Relaxed structures: Pb3ZrTi2O9

Biaxial strain was applied to Pb3ZrTi2O9 in the (010) plane. Positive strain is tensile. Indices refer to the conventional cell of the ordered crystal (Pmm2). On the tetragonal axes of the simpler crystal in which Ti and Zr aren't told apart, (010) is of the type {100}. The atoms and the rest of the lattice relaxed, so that the only stress is the imposed one.

Pb3ZrTi2O9 (Pmm2), -1.5% biaxial strain in the (010) plane, relaxed in PBEsol (VASP):
{"group": "Pmm2", "cell": {"a": 3.904, "b": 11.913, "c": 4.207}, "sites": [["O", "1b", 0, 0.5, 0.4666], ["O", "1c", 0.5, 0, 0.4936], ["O", "1d", 0.5, 0.5, 0.0335], ["O", "2g", 0, 0.1625, 0.4962], ["O", "2h", 0.5, 0.1627, 0.0012], ["O", "2h", 0.5, 0.3232, 0.4974], ["Pb", "1a", 0, 0, 0.1205], ["Pb", "2g", 0, 0.3245, 0.1198], ["Ti", "2h", 0.5, 0.1623, 0.5796], ["Zr", "1d", 0.5, 0.5, 0.5681]]}

Pb3ZrTi2O9 (Pmm2), -3% biaxial strain in the (010) plane, relaxed in PBEsol (VASP):
{"group": "Pmm2", "cell": {"a": 3.845, "b": 12.043, "c": 4.143}, "sites": [["O", "1b", 0, 0.5, 0.4576], ["O", "1c", 0.5, 0, 0.5007], ["O", "1d", 0.5, 0.5, 0.036], ["O", "2g", 0, 0.1625, 0.4956], ["O", "2h", 0.5, 0.1627, 0.0078], ["O", "2h", 0.5, 0.3233, 0.5039], ["Pb", "1a", 0, 0, 0.1133], ["Pb", "2g", 0, 0.3244, 0.1135], ["Ti", "2h", 0.5, 0.1623, 0.5773], ["Zr", "1d", 0.5, 0.5, 0.5668]]}

Pb3ZrTi2O9 (Pmm2), -4.5% biaxial strain in the (010) plane, relaxed in PBEsol (VASP):
{"group": "Pmm2", "cell": {"a": 3.785, "b": 12.18, "c": 4.079}, "sites": [["O", "1b", 0, 0.5, 0.4481], ["O", "1c", 0.5, 0, 0.5081], ["O", "1d", 0.5, 0.5, 0.0383], ["O", "2g", 0, 0.1625, 0.4948], ["O", "2h", 0.5, 0.1627, 0.0143], ["O", "2h", 0.5, 0.3234, 0.5105], ["Pb", "1a", 0, 0, 0.1059], ["Pb", "2g", 0, 0.3244, 0.1072], ["Ti", "2h", 0.5, 0.1624, 0.5752], ["Zr", "1d", 0.5, 0.5, 0.5662]]}

Pb3ZrTi2O9 (Pmm2), -4.5% biaxial strain in the (010) plane, other dimensions held, relaxed in PBEsol (VASP):
{"group": "Pmm2", "cell": {"a": 3.785, "b": 11.787, "c": 4.079}, "sites": [["O", "1b", 0, 0.5, 0.4518], ["O", "1c", 0.5, 0, 0.5044], ["O", "1d", 0.5, 0.5, 0.0421], ["O", "2g", 0, 0.1626, 0.5001], ["O", "2h", 0.5, 0.1626, 0.0181], ["O", "2h", 0.5, 0.3235, 0.5068], ["Pb", "1a", 0, 0, 0.0982], ["Pb", "2g", 0, 0.3246, 0.1002], ["Ti", "2h", 0.5, 0.1623, 0.5769], ["Zr", "1d", 0.5, 0.5, 0.5699]]}
